Orthorhombic Pt3Zn3TlSn from first principles

This crystal was derived from Pt3Zn3GaSn (Amm2; itself made from Cu3Sn by substitution) by replacing Ga by Tl.

Method
PBE: plane-wave DFT (VASP), gave the structure

Computing times, on virtual CPUs of a shared server
Method | k-points | One run
PBE (VASP) | 8×6×6 | 3.4 min on 1 CPU
r2SCAN+rVV10 (VASP) | 8×6×6 | 5 min on 6 CPUs
One run is the wall time to compute the 8-atom cell from scratch, at fixed geometry with those k-points, plus any analysis of its bands, orbitals and charges, which differs between methods.

A machine-learned potential finds that this structure, once disturbed, distorts and gains at least 96 meV per atom. The density of states is a broadened average over interpolated bands, and can be 20% or more from the value at the Fermi level itself.

Structure
The crystal is orthorhombic (Amm2). Its primitive cell in JSON:
{"lattice_angstrom": [[4.4589, 0.0, 0.0], [0.0, 3.5235, 4.5234], [0.0, -3.5235, 4.5234]], "species": ["Zn", "Zn", "Zn", "Tl", "Sn", "Pt", "Pt", "Pt"], "fractional": [[0.5, 0.1583, 0.6776], [0.0, 0.8819, 0.8819], [0.5, 0.6776, 0.1583], [0.5, 0.6724, 0.6724], [0.0, 0.3174, 0.3174], [0.0, 0.3397, 0.7921], [0.5, 0.1605, 0.1605], [0.0, 0.7921, 0.3397]]}

Properties
Property | PBE
Formation energy (eV/atom) | −0.189
Volume per atom (Å³) | 17.77
Density of states at E_F (states/eV per atom) | 0.28

It has no band gap in PBE. The machine-learned potential PET-OMAD-S has no result, as it relaxes the crystal to another structure.